La3NbBi5 (P63/mcm)

This crystal was modelled from La3TiBi5 (P63/mcm) by replacing Ti by Nb.

r2SCAN: meta-GGA DFT (VASP), gave the structure
PBEsol: plane-wave DFT (Quantum ESPRESSO), relaxed for itself
PET-OMat-S: machine-learned potential, relaxed for itself
vdW-DF2: plane-wave DFT (VASP), at the r2SCAN geometry

Computing times, on virtual CPUs of a shared Intel Xeon server
Method | k-points | One run
r2SCAN (VASP) | 4×4×5 | not given
PBEsol (Quantum ESPRESSO) | 4×4×5 | 8.4 min on 16 CPUs
vdW-DF2 (VASP) | 4×4×5 | not given
PET-OMat-S | n/a | under 1 s on 1 CPU
One run is the wall time to compute the 18-atom cell from scratch, at fixed geometry with those k-points, plus any analysis of its bands, orbitals and charges, which differs between methods.

vdW-DF2 is the second nonlocal van der Waals functional, made for molecules. The density of states is a broadened average over interpolated bands, and can be 20% or more from the value at the Fermi level itself.

Method | Formation energy (eV/atom) | Volume per atom (Å³) | Bulk modulus (GPa) | Density of states within 0.4 eV of E_F (states/eV per atom)
r2SCAN | −0.827 | 29.99 | n/a | 0.62
PBEsol | −0.734 | 28.60 | n/a | 0.65
PET-OMat-S | −0.681 | 30.23 | 53 | n/a
vdW-DF2 | n/a | n/a | n/a | 0.70

It has no band gap in r2SCAN, and the states at the Fermi level are mainly Nb d and Bi p.

At 0 K, PET-OMat-S finds no imaginary vibration in a supercell of 36 atoms.

data_La3NbBi5
_symmetry_space_group_name_H-M 'P63/mcm'
_symmetry_Int_Tables_number 193
_cell_length_a 9.808
_cell_length_b 9.808
_cell_length_c 6.481
_cell_angle_alpha 90
_cell_angle_beta 90
_cell_angle_gamma 120
loop_
_atom_site_label
_atom_site_fract_x
_atom_site_fract_y
_atom_site_fract_z
Nb1 0 0 0
La1 0 0.3809 0.25
Bi1 0.3333 0.6667 0
Bi2 0 0.7444 0.25